Relaxed structures: Hf3Ti3C4

In Hf3Ti3C4, every Ti atom was replaced by V, Zr, Nb or Ta. Each began in the structure of Hf3Ti3C4, and the atoms and the lattice relaxed within its symmetry.

Hf3Ti3C4 (P3m1), unstable to distortion according to a learned potential, relaxed in r2SCAN (VASP):
{"group": "P3m1", "cell": {"a": 3.179, "c": 15.721}, "sites": [["C", "1a", 0, 0, 0.5731], ["C", "1a", 0, 0, 0.9185], ["C", "1c", "2/3", "1/3", 0.0978], ["C", "1c", "2/3", "1/3", 0.4104], ["Hf", "1b", "1/3", "2/3", 0.0071], ["Hf", "1c", "2/3", "1/3", 0.6484], ["Hf", "1c", "2/3", "1/3", 0.8429], ["Ti", "1a", 0, 0, 0.1626], ["Ti", "1a", 0, 0, 0.3462], ["Ti", "1b", "1/3", "2/3", 0.493]]}

Hf3Ti3C4 (P3m1), unstable to distortion according to a learned potential, relaxed in PBEsol (VASP):
{"group": "P3m1", "cell": {"a": 3.158, "c": 15.597}, "sites": [["C", "1a", 0, 0, 0.5719], ["C", "1a", 0, 0, 0.9189], ["C", "1c", "2/3", "1/3", 0.0985], ["C", "1c", "2/3", "1/3", 0.4104], ["Hf", "1b", "1/3", "2/3", 0.0076], ["Hf", "1c", "2/3", "1/3", 0.6481], ["Hf", "1c", "2/3", "1/3", 0.8426], ["Ti", "1a", 0, 0, 0.1634], ["Ti", "1a", 0, 0, 0.346], ["Ti", "1b", "1/3", "2/3", 0.4924]]}

Hf3V3C4 (P3m1), unstable to distortion according to a learned potential, relaxed in PBEsol (VASP):
{"group": "P3m1", "cell": {"a": 3.119, "c": 14.854}, "sites": [["C", "1a", 0, 0, 0.5581], ["C", "1a", 0, 0, 0.925], ["C", "1c", "2/3", "1/3", 0.116], ["C", "1c", "2/3", "1/3", 0.4002], ["Hf", "1b", "1/3", "2/3", 0.018], ["Hf", "1c", "2/3", "1/3", 0.6398], ["Hf", "1c", "2/3", "1/3", 0.8431], ["V", "1a", 0, 0, 0.1781], ["V", "1a", 0, 0, 0.3405], ["V", "1b", "1/3", "2/3", 0.4814]]}

Hf3Zr3C4 (P3m1), unstable to distortion according to a learned potential, relaxed in PBEsol (VASP):
{"group": "P3m1", "cell": {"a": 3.273, "c": 16.321}, "sites": [["C", "1a", 0, 0, 0.5884], ["C", "1a", 0, 0, 0.9145], ["C", "1c", "2/3", "1/3", 0.0819], ["C", "1c", "2/3", "1/3", 0.4153], ["Hf", "1b", "1/3", "2/3", 0.9992], ["Hf", "1c", "2/3", "1/3", 0.6573], ["Hf", "1c", "2/3", "1/3", 0.8448], ["Zr", "1a", 0, 0, 0.1547], ["Zr", "1a", 0, 0, 0.3432], ["Zr", "1b", "1/3", "2/3", 0.5009]]}

Hf3Nb3C4 (P3m1), unstable to distortion according to a learned potential, relaxed in r2SCAN (VASP):
{"group": "P3m1", "cell": {"a": 3.232, "c": 15.754}, "sites": [["C", "1a", 0, 0, 0.5764], ["C", "1a", 0, 0, 0.9189], ["C", "1c", "2/3", "1/3", 0.096], ["C", "1c", "2/3", "1/3", 0.4081], ["Hf", "1b", "1/3", "2/3", 0.0066], ["Hf", "1c", "2/3", "1/3", 0.6502], ["Hf", "1c", "2/3", "1/3", 0.8446], ["Nb", "1a", 0, 0, 0.1655], ["Nb", "1a", 0, 0, 0.3409], ["Nb", "1b", "1/3", "2/3", 0.4927]]}

Hf3Nb3C4 (P3m1), unstable to distortion according to a learned potential, relaxed in PBEsol (VASP):
{"group": "P3m1", "cell": {"a": 3.201, "c": 15.701}, "sites": [["C", "1a", 0, 0, 0.576], ["C", "1a", 0, 0, 0.9187], ["C", "1c", "2/3", "1/3", 0.0954], ["C", "1c", "2/3", "1/3", 0.4092], ["Hf", "1b", "1/3", "2/3", 0.0064], ["Hf", "1c", "2/3", "1/3", 0.6512], ["Hf", "1c", "2/3", "1/3", 0.8438], ["Nb", "1a", 0, 0, 0.1652], ["Nb", "1a", 0, 0, 0.3409], ["Nb", "1b", "1/3", "2/3", 0.4932]]}

Hf3Ta3C4 (P3m1), unstable to distortion according to a learned potential, relaxed in PBEsol (VASP):
{"group": "P3m1", "cell": {"a": 3.197, "c": 15.722}, "sites": [["C", "1a", 0, 0, 0.5754], ["C", "1a", 0, 0, 0.9185], ["C", "1c", "2/3", "1/3", 0.0956], ["C", "1c", "2/3", "1/3", 0.4102], ["Hf", "1b", "1/3", "2/3", 0.006], ["Hf", "1c", "2/3", "1/3", 0.6513], ["Hf", "1c", "2/3", "1/3", 0.8437], ["Ta", "1a", 0, 0, 0.1646], ["Ta", "1a", 0, 0, 0.3413], ["Ta", "1b", "1/3", "2/3", 0.4934]]}

Hf3Zr3C4 (P3m1), held on the lattice of Hf3Ti3C4, relaxed in r2SCAN (VASP):
{"group": "P3m1", "cell": {"a": 3.179, "c": 15.721}, "sites": [["C", "1a", 0, 0, 0.59], ["C", "1a", 0, 0, 0.9132], ["C", "1c", "2/3", "1/3", 0.0842], ["C", "1c", "2/3", "1/3", 0.4126], ["Hf", "1b", "1/3", "2/3", 0.9996], ["Hf", "1c", "2/3", "1/3", 0.6623], ["Hf", "1c", "2/3", "1/3", 0.84], ["Zr", "1a", 0, 0, 0.1609], ["Zr", "1a", 0, 0, 0.3368], ["Zr", "1b", "1/3", "2/3", 0.5004]]}

Hf3Zr3C4 (P3m1), held on the lattice of Hf3Ti3C4, relaxed in PBEsol (VASP):
{"group": "P3m1", "cell": {"a": 3.158, "c": 15.597}, "sites": [["C", "1a", 0, 0, 0.5894], ["C", "1a", 0, 0, 0.9134], ["C", "1c", "2/3", "1/3", 0.0849], ["C", "1c", "2/3", "1/3", 0.4123], ["Hf", "1b", "1/3", "2/3", 0.9999], ["Hf", "1c", "2/3", "1/3", 0.6625], ["Hf", "1c", "2/3", "1/3", 0.8396], ["Zr", "1a", 0, 0, 0.1617], ["Zr", "1a", 0, 0, 0.3362], ["Zr", "1b", "1/3", "2/3", 0.5001]]}
